Relaxed structures: MgZn3Te4

In MgZn3Te4, a fraction x of the Zn atoms was replaced by Cd. Every composition used one cell of 8 atoms with 3 of these sites, and the atoms and the lattice relaxed.

MgZn3Te4 (Amm2), relaxed in AM05+U (VASP):
{"group": "Amm2", "cell": {"a": 4.342, "b": 8.709, "c": 12.336}, "sites": [["Mg", "2a", 0, 0, 0.2492], ["Te", "2b", 0.5, 0, 0.3844], ["Te", "2b", 0.5, 0, 0.8751], ["Te", "4d", 0, 0.2412, 0.6206], ["Zn", "2a", 0, 0, 0.7501], ["Zn", "4e", 0.5, 0.2492, 0]]}

MgZn3Te4 (Amm2), relaxed in r2SCAN+SOC (our DFT code):
{"group": "Amm2", "cell": {"a": 4.379, "b": 8.778, "c": 12.431}, "sites": [["Mg", "2a", 0, 0, 0.2496], ["Te", "2b", 0.5, 0, 0.3823], ["Te", "2b", 0.5, 0, 0.8751], ["Te", "4d", 0, 0.2431, 0.6215], ["Zn", "2a", 0, 0, 0.75], ["Zn", "4e", 0.5, 0.2496, 0]]}

MgZn3Te4 (Amm2), relaxed in WC (SIESTA):
{"group": "Amm2", "cell": {"a": 4.392, "b": 8.791, "c": 12.431}, "sites": [["Mg", "2a", 0, 0, 0.2493], ["Te", "2b", 0.5, 0, 0.3826], ["Te", "2b", 0.5, 0, 0.8751], ["Te", "4d", 0, 0.2423, 0.6212], ["Zn", "2a", 0, 0, 0.7506], ["Zn", "4e", 0.5, 0.2487, 0]]}

MgZn2CdTe4 (Pm), relaxed in r2SCAN (our DFT code):
{"group": "Pm", "cell": {"a": 7.701, "b": 4.456, "c": 7.772, "beta": 109.23}, "sites": [["Cd", "1b", 0.7502, 0.5, 0.7531], ["Mg", "1a", 0.2526, 0, 0.7534], ["Te", "1a", 0.3784, 0, 0.1357], ["Te", "1a", 0.8746, 0, 0.6096], ["Te", "1b", 0.3657, 0.5, 0.6109], ["Te", "1b", 0.8792, 0.5, 0.1383], ["Zn", "1a", 0.7491, 0, 0.2493], ["Zn", "1b", 0.2502, 0.5, 0.2497]]}

MgZn2CdTe4 (Pm), relaxed in PBEsol (our DFT code):
{"group": "Pm", "cell": {"a": 7.634, "b": 4.421, "c": 7.717, "beta": 109.18}, "sites": [["Cd", "1b", 0.7502, 0.5, 0.7529], ["Mg", "1a", 0.2534, 0, 0.7551], ["Te", "1a", 0.379, 0, 0.1377], ["Te", "1a", 0.8737, 0, 0.609], ["Te", "1b", 0.366, 0.5, 0.6098], ["Te", "1b", 0.8787, 0.5, 0.1375], ["Zn", "1a", 0.7494, 0, 0.2489], ["Zn", "1b", 0.2495, 0.5, 0.2491]]}

MgZn2CdTe4 (Pm), relaxed in AM05+U (VASP):
{"group": "Pm", "cell": {"a": 7.647, "b": 4.427, "c": 7.724, "beta": 109.21}, "sites": [["Cd", "1b", 0.7505, 0.5, 0.7532], ["Mg", "1a", 0.2533, 0, 0.755], ["Te", "1a", 0.3793, 0, 0.1389], ["Te", "1a", 0.8732, 0, 0.6072], ["Te", "1b", 0.3655, 0.5, 0.6082], ["Te", "1b", 0.8793, 0.5, 0.1391], ["Zn", "1a", 0.7492, 0, 0.2488], ["Zn", "1b", 0.2497, 0.5, 0.2494]]}

MgZn2CdTe4 (Pm), relaxed in r2SCAN+SOC (our DFT code):
{"group": "Pm", "cell": {"a": 7.702, "b": 4.457, "c": 7.772, "beta": 109.23}, "sites": [["Cd", "1b", 0.7502, 0.5, 0.7531], ["Mg", "1a", 0.2526, 0, 0.7534], ["Te", "1a", 0.3784, 0, 0.1356], ["Te", "1a", 0.8745, 0, 0.6096], ["Te", "1b", 0.3657, 0.5, 0.6109], ["Te", "1b", 0.8792, 0.5, 0.1383], ["Zn", "1a", 0.7491, 0, 0.2493], ["Zn", "1b", 0.2502, 0.5, 0.2497]]}

MgZn2CdTe4 (Pm), relaxed in MS-PBEl (VASP):
{"group": "Pm", "cell": {"a": 7.747, "b": 4.466, "c": 7.815, "beta": 109.3}, "sites": [["Cd", "1b", 0.7502, 0.5, 0.7524], ["Mg", "1a", 0.2526, 0, 0.7529], ["Te", "1a", 0.3786, 0, 0.1363], ["Te", "1a", 0.8737, 0, 0.6095], ["Te", "1b", 0.3673, 0.5, 0.6102], ["Te", "1b", 0.8787, 0.5, 0.1372], ["Zn", "1a", 0.7493, 0, 0.2507], ["Zn", "1b", 0.2495, 0.5, 0.2507]]}

MgZn2CdTe4 (Pm), relaxed in WC (SIESTA):
{"group": "Pm", "cell": {"a": 7.694, "b": 4.457, "c": 7.754, "beta": 109.22}, "sites": [["Cd", "1b", 0.7506, 0.5, 0.7534], ["Mg", "1a", 0.2527, 0, 0.7546], ["Te", "1a", 0.3788, 0, 0.1371], ["Te", "1a", 0.873, 0, 0.6101], ["Te", "1b", 0.3671, 0.5, 0.6112], ["Te", "1b", 0.8791, 0.5, 0.1376], ["Zn", "1a", 0.749, 0, 0.2477], ["Zn", "1b", 0.2497, 0.5, 0.2484]]}

MgCd3Te4 (Amm2), relaxed in r2SCAN+SOC (our DFT code):
{"group": "Amm2", "cell": {"a": 4.626, "b": 9.241, "c": 13.055}, "sites": [["Cd", "2a", 0, 0, 0.7492], ["Cd", "4e", 0.5, 0.2489, 0.5001], ["Mg", "2a", 0, 0, 0.2509], ["Te", "2b", 0.5, 0, 0.3723], ["Te", "2b", 0.5, 0, 0.8749], ["Te", "4d", 0, 0.247, 0.1263]]}

MgCd3Te4 (Amm2), relaxed in MS-PBEl (VASP):
{"group": "Amm2", "cell": {"a": 4.646, "b": 9.276, "c": 13.1}, "sites": [["Cd", "2a", 0, 0, 0.7493], ["Cd", "4e", 0.5, 0.2493, 0.5], ["Mg", "2a", 0, 0, 0.251], ["Te", "2b", 0.5, 0, 0.3734], ["Te", "2b", 0.5, 0, 0.8748], ["Te", "4d", 0, 0.248, 0.1258]]}
